ScTiNi2 (P4/mmm)

The starting structure is a calculated one from the Alexandria database (agm001115630).

r2SCAN: meta-GGA DFT (our DFT code), gave the structure
PBEsol: plane-wave DFT (our DFT code), relaxed for itself

Computing times, on virtual CPUs of a shared AMD EPYC server
Method | k-points | One run
r2SCAN (our DFT code) | 12×12×6 | 29 s on 1 CPU
PBEsol (our DFT code) | 12×12×6 | 19 s on 1 CPU
v2-sregTM (VASP) | 12×12×6 | not given
r2SCAN+rVV10 (our DFT code) | 12×12×6 | 18 s on 1 CPU
HSE06 (our DFT code) | 10×10×5 | 50 s on 2 CPUs
PBEsol+DMFT (w2dynamics) | 18×18×8 | not given
One run is the wall time to compute the 4-atom cell from scratch, at fixed geometry with those k-points, plus any analysis of its bands, orbitals and charges, which differs between methods. DMFT's k-points and times are for primitive cells, which can have fewer atoms, and one run covers its bands and all the iterations of its loop.

The properties listed below are for a state with no moment on Ni. The plasma energy is the unscreened one, from the bands' slopes on the Fermi surface, which was sampled on a fine grid of its own, and not on the k-mesh. It is not the plasmon's energy, which is shifted by transitions between bands. Among metals that have been measured, Drude fits to optical data mostly come within 10% of such values for simple and noble metals. They are up to about 40% lower for transition metals and their compounds, and lower still for strongly correlated ones. The mean over directions is a root mean square. The product ρλ of resistivity and mean free path follows from the Fermi surface alone, which was sampled on a fine grid of its own, and not on the k-mesh. It assumes one mean free path λ for all electrons, and gives neither ρ nor λ by itself. The smaller it is, the less resistivity a thin film's or wire's surfaces add. As a guide to real films it is rough: among metals that have been measured, fits to resistivity against thickness match it for some, and are larger for most, at times tenfold. The mean over directions is a harmonic one, and can be far from the value in any one direction: here the values in the basal plane and along c differ by a factor of up to 1.7.

data_ScTiNi2
_symmetry_space_group_name_H-M 'P4/mmm'
_symmetry_Int_Tables_number 123
_cell_length_a 3.03
_cell_length_b 3.03
_cell_length_c 6.348
_cell_angle_alpha 90
_cell_angle_beta 90
_cell_angle_gamma 90
loop_
_atom_site_label
_atom_site_fract_x
_atom_site_fract_y
_atom_site_fract_z
Sc1 0 0 0
Ti1 0 0 0.5
Ni1 0.5 0.5 0.2882

At 0 K, PBEsol finds an imaginary vibration in a supercell of 128 atoms, which may only come from too few k-points, though PBEsol in the program VASP finds no imaginary vibration at the zone centre.

Property | r2SCAN | PBEsol
Formation energy (eV/atom) | −0.432 | −0.445
Volume per atom (Å³) | 14.57 | 14.27
Drude plasma energy (mean over directions), in eV | 5.09 | 4.97
Resistivity times mean free path, ρλ (mean over directions), in 10⁻¹⁶ Ω m² | 8.03 | 7.56

It has no band gap in r2SCAN, and the states at the Fermi level are mainly Ni d, Ti d and Sc d. It has none in HSE06 either. Dynamical mean-field theory (PBEsol+DMFT in w2dynamics; U = 8.5 eV and J = 0.93 eV on Ni d; U = 3.7 eV and J = 0.57 eV on Ti d) describes the paramagnet at 600 K. Such results depend on U and J. The paramagnet is a Fermi liquid. It has a mass enhancement of 1.2 and no large unscreened d moment.